Relaxed structures: ScInGa2Se6

One point defect at a time was put into ScInGa2Se6: Se vacancy (next to 1 Ga and 3 In); Ga-on-Sc antisite; In interstitial. The perfect cell has 40 atoms. Its lattice was held, and the atoms relaxed.

ScInGa2Se6 (P-3m1), relaxed in PBE:
{"group": "P-3m1", "cell": {"a": 3.988, "c": 18.616}, "sites": [["Ga", "2d", "1/3", "2/3", 0.7175], ["In", "1b", 0, 0, 0.5], ["Sc", "1a", 0, 0, 0], ["Se", "2c", 0, 0, 0.2293], ["Se", "2d", "1/3", "2/3", 0.5838], ["Se", "2d", "1/3", "2/3", 0.9215]]}

A neutral Se vacancy (next to 1 Ga and 3 In) in ScInGa2Se6 (P-3m1), 40-atom cell, relaxed in PBE:
39
Lattice="7.9767 0 0 -3.9884 6.9081 0 0 0 18.6161" pbc="T T T"
Sc 3.978 0.018 0.014
Sc 7.95 0.02 0.016
Sc 1.968 3.483 0.013
Sc 5.962 3.478 -0.001
Se -0.025 2.33 1.45
Se 3.966 2.327 1.444
Se -2.014 5.779 1.452
Se 1.975 5.776 1.471
Se 5.718 3.605 4.226
Se 3.907 0.076 4.401
Se 7.891 0.106 4.356
Se 1.849 3.502 4.501
Ga -0.294 2.417 5.429
Ga 3.892 2.375 5.43
Ga -2.109 5.838 5.371
Ga 1.948 5.841 5.357
Se -1.837 5.688 7.836
Se 2.188 5.952 7.824
Se 4.128 2.449 7.867
In -1.054 2.907 7.978
In 1.606 3.419 9.292
In 4.168 0.079 9.381
In 4.15 6.396 9.756
Se 6.255 1.247 10.707
Se 2.02 1.089 10.859
Se 3.939 4.078 10.875
Se -0.266 4.724 10.883
Ga 6.04 1.187 13.175
Ga 2.016 1.126 13.34
Ga 3.949 4.548 13.252
Ga 0.013 4.69 13.258
Se 3.981 6.865 14.245
Se 4.068 0.068 14.305
Se 1.952 3.447 14.308
Se -1.976 3.463 14.255
Se 1.978 1.167 17.185
Se 5.967 1.17 17.187
Se -0.019 4.634 17.173
Se 3.965 4.628 17.177

A neutral Ga-on-Sc antisite in ScInGa2Se6 (P-3m1), 40-atom cell, relaxed in PBE:
40
Lattice="7.9767 0 0 -3.9884 6.9081 0 0 0 18.6161" pbc="T T T"
Sc -2.031 3.586 0.016
Sc -0.116 6.896 0.018
Se 3.901 2.368 1.343
Se -2.283 5.94 1.385
Se 0.144 3.139 1.644
Se 1.363 5.238 1.643
Se 3.96 0.034 4.347
Se 7.916 0.022 4.3
Se 5.931 3.441 4.346
Se 2.013 3.43 4.395
Ga -0.031 2.313 5.317
Ga -2.041 5.77 5.271
Ga 1.957 5.758 5.314
Ga 3.973 2.3 5.396
Se -1.991 5.744 7.737
Se -0.001 2.317 7.776
Se 3.972 2.304 7.829
Se 1.974 5.736 7.774
In -1.997 3.459 9.331
In -0.013 6.893 9.327
In 3.992 6.897 9.268
In 1.978 3.454 9.4
Se 5.992 1.136 10.832
Se 1.98 1.12 10.886
Se -0.029 4.614 10.91
Se 4 4.622 10.888
Ga 5.999 1.14 13.264
Ga 2.027 1.131 13.352
Ga 0.024 4.591 13.386
Ga 4.022 4.588 13.356
Se 7.973 0.003 14.286
Se -1.963 3.405 14.321
Se 2.021 3.438 14.297
Se 0.055 6.904 14.321
Se 2.083 1.152 16.922
Se 4.042 4.553 16.922
Se -0.058 4.654 17.043
Se 6.32 0.975 17.988
Ga -3.559 6.677 18.076
Sc 2.049 3.437 18.338

A neutral In interstitial in ScInGa2Se6 (P-3m1), 40-atom cell, relaxed in PBE:
41
Lattice="7.9767 0 0 -3.9884 6.9081 0 0 0 18.6161" pbc="T T T"
Se -0.024 2.242 1.417
Se 2.018 5.783 1.389
Se 3.956 2.316 1.5
Se -2.089 5.794 1.527
Ga 7.895 0.024 2.358
Se 5.991 3.158 4.368
Se 0.224 6.843 4.436
Se 1.996 3.282 4.457
Se 3.597 6.741 4.799
In -2.015 5.707 5.049
Ga 3.942 2.143 5.38
Ga 0.054 2.164 5.41
Ga 0.706 4.912 6.273
Se -1.776 5.853 7.848
Se 0.257 2.286 7.885
Se 4.129 2.294 7.859
Se 2.36 5.866 7.939
In -1.784 3.508 9.228
In 4.295 0.001 9.404
In 2.248 3.595 9.436
In 0.308 0.04 9.577
Se 0.161 4.612 10.924
Se 2.305 1.244 10.964
Se 6.212 1.253 10.953
Se 4.276 4.601 10.998
Ga 2.101 1.156 13.408
Ga 6.07 1.175 13.391
Ga 0.1 4.614 13.353
Ga 4.098 4.588 13.445
Se 0.095 0.012 14.342
Se -1.858 3.466 14.395
Se 2.075 3.46 14.372
Se 0.106 6.9 14.367
Se 2.048 1.178 17.042
Se 5.875 1.207 17.037
Se 3.985 4.536 17.031
Se -0.034 4.613 17.408
Sc 7.928 0.014 18.099
Sc 3.96 0.125 18.596
Sc 2.086 3.394 18.555
Sc 5.85 3.403 18.591
